Relaxed structures from a DFT study of Br on O's site in ZrSiO4 (I41/amd)

They can include metastable forms and reference structures, such as a clean host or a free molecule. Learned potentials proposed many of the starting structures, and made any amorphous part.

A periodic cell (BrO63Si16Zr16, charge -1), relaxed in DD-RSH-CAM:
96
Lattice="6.6226 -6.6226 5.988 6.6226 6.6226 5.988 -6.6226 -6.6226 5.988" pbc="T T T"
O -1.226 -1.847 2.688
O 1.226 -1.846 2.688
Si 0 -1.748 3.739
Zr 3.268 1.675 3.752
O 3.271 -0.445 4.14
O 3.331 -2.87 4.159
O 0 -2.928 4.848
O 0 -0.494 4.774
Zr 0 -5.071 5.231
Si 3.301 -1.651 5.218
O -4.524 -4.932 5.631
O 4.523 -4.931 5.631
O -2.114 -4.982 5.671
O 2.113 -4.982 5.671
O 2.111 1.627 5.701
O 4.523 1.658 5.652
O 2.104 -1.66 6.299
O 4.525 -1.622 6.267
Zr 6.623 4.691 6.649
Si -3.34 -4.957 6.734
Si 3.339 -4.957 6.734
Zr 0 -1.707 6.714
Zr 6.623 -1.589 6.683
Si 3.327 1.655 6.746
O 0 -6.178 7.138
O 6.623 -3.647 7.067
O 6.622 0.437 7.099
O 6.623 2.754 7.146
O 0 -3.774 7.16
Br 6.621 -6.214 7.447
O -3.374 -6.164 7.813
O 3.373 -6.164 7.813
O -3.348 -3.744 7.803
O 3.348 -3.745 7.803
O 3.306 0.457 7.821
O 3.32 2.86 7.819
Zr -3.335 -8.286 8.225
Zr 3.335 -8.287 8.225
Si 0 -4.978 8.223
Zr 3.339 -1.625 8.222
Si 6.623 1.565 8.246
O -1.223 -8.267 8.637
O 1.223 -8.267 8.637
O -1.212 -1.678 8.631
O 1.212 -1.678 8.63
O 5.346 -1.402 8.627
O 7.899 -1.401 8.627
Si 6.623 -3.884 8.697
O -1.214 -4.994 9.291
O 1.214 -4.994 9.291
O 5.412 1.607 9.306
O 7.832 1.607 9.306
O 5.404 -4.728 9.452
O 7.841 -4.729 9.452
Si 6.623 -1.834 9.646
Si 0 -8.28 9.679
Zr 3.355 -4.948 9.74
Si 0 -1.66 9.692
Zr 3.315 1.651 9.738
Zr 9.93 1.651 9.738
O 3.291 -9.492 10.147
O 3.352 -7.068 10.128
O 3.329 -2.847 10.144
O 9.915 -2.847 10.143
O 3.252 -0.427 10.174
O 9.993 -0.427 10.175
O 0 -9.481 10.743
O 0 -2.922 10.738
O 0 -7.072 10.759
O 0 -0.481 10.78
O 6.623 -0.521 10.775
O 6.622 -2.836 11.042
Zr 0 -11.534 11.153
Si 3.321 -8.274 11.206
Zr 0 -5.021 11.176
Si 3.301 -1.649 11.225
Si 9.945 -1.65 11.225
Zr 6.622 -4.98 11.306
O 2.099 -4.965 11.64
O 4.512 -4.995 11.689
O 4.518 -8.283 12.287
O 2.098 -8.244 12.255
O 2.081 -1.732 12.284
O 11.164 -1.733 12.284
O 4.481 -1.621 12.324
O 8.764 -1.621 12.324
Si 3.295 -4.967 12.734
Zr 6.623 -1.655 12.702
O 6.622 -6.219 13.151
O 6.623 -3.794 13.203
O 3.317 -6.166 13.809
O 3.302 -3.762 13.807
Zr 3.283 -8.248 14.21
Si 6.623 -5.016 14.229
O 5.411 -5 15.294
O 7.834 -5 15.294

A periodic cell (BrO63Si16Zr16, net moment 1 μB), relaxed in DD-RSH-CAM:
96
Lattice="6.6226 -6.6226 5.988 6.6226 6.6226 5.988 -6.6226 -6.6226 5.988" pbc="T T T"
O -1.252 -1.855 2.73
O 1.225 -1.771 2.699
Si -0.007 -1.699 3.736
Zr 3.335 1.658 3.753
O 3.32 -2.863 4.148
O 3.303 -0.439 4.151
O -0.018 -0.424 4.749
O 0.014 -2.866 4.864
Si 3.311 -1.653 5.22
Zr -0.022 -4.956 5.262
O 4.485 -4.899 5.593
O -4.582 -4.984 5.653
O -2.149 -4.97 5.661
O 2.08 -4.961 5.658
O 2.109 1.636 5.683
O 4.526 1.639 5.654
O 4.523 -1.65 6.296
O 2.104 -1.649 6.293
Zr 6.676 4.671 6.645
Si -3.366 -4.969 6.729
Si 3.301 -4.953 6.714
Zr -0.001 -1.661 6.712
Zr 6.626 -1.603 6.697
Si 3.322 1.638 6.74
O -0.013 -6.161 7.147
O 6.629 2.669 7.121
O -0.012 -3.752 7.168
O 6.673 -3.608 7.153
O 6.604 0.355 7.203
Br 6.214 -6.249 7.348
O -3.375 -6.167 7.818
O 3.309 -6.157 7.802
O -3.342 -3.754 7.793
O 3.315 -3.751 7.795
O 3.336 0.432 7.812
O 3.3 2.835 7.824
Zr -3.338 -8.292 8.211
Zr 3.332 -8.31 8.205
Si -0.005 -4.964 8.227
Zr 3.314 -1.657 8.222
Si 6.61 1.563 8.265
Si 6.637 -4.474 8.464
O -1.219 -8.263 8.63
O 1.211 -8.266 8.629
O -1.209 -1.66 8.616
O 1.212 -1.654 8.605
O 5.414 -1.669 8.677
O 7.839 -1.65 8.674
O -1.214 -4.988 9.296
O 1.207 -4.989 9.294
O 5.401 1.633 9.329
O 7.817 1.625 9.329
O 7.861 -4.748 9.411
O 5.405 -4.618 9.453
Si -0.004 -8.267 9.683
Zr 3.285 -4.958 9.736
Si 0.006 -1.654 9.683
Si 6.628 -1.611 9.744
Zr 3.316 1.649 9.727
Zr 9.9 1.657 9.721
O 3.339 -7.07 10.125
O 3.291 -2.868 10.132
O 9.941 -2.87 10.129
O 3.315 -0.45 10.142
O 3.256 -9.505 10.16
O 9.944 -0.45 10.155
O -0.004 -9.481 10.746
O 0.024 -2.928 10.69
O 0.011 -0.445 10.735
O -0.003 -7.067 10.772
O 6.66 -2.803 10.842
O 6.616 -0.398 10.799
Zr -0.013 -11.538 11.055
Si 3.309 -8.275 11.208
Zr -0.004 -5.01 11.201
Si 3.35 -1.665 11.212
Si 9.919 -1.672 11.219
Zr 6.618 -4.936 11.291
O 2.092 -4.996 11.632
O 4.506 -4.991 11.674
O 4.517 -8.282 12.283
O 2.098 -8.246 12.283
O 11.086 -1.756 12.31
O 2.187 -1.708 12.306
O 4.569 -1.647 12.27
O 8.699 -1.641 12.281
Si 3.29 -4.986 12.727
Zr 6.631 -1.631 12.713
O 6.618 -6.181 13.119
O 6.619 -3.761 13.13
O 3.28 -6.187 13.805
O 3.292 -3.779 13.801
Zr 3.311 -8.281 14.214
Si 6.617 -4.975 14.182
O 5.408 -4.962 15.249
O 7.825 -4.966 15.253
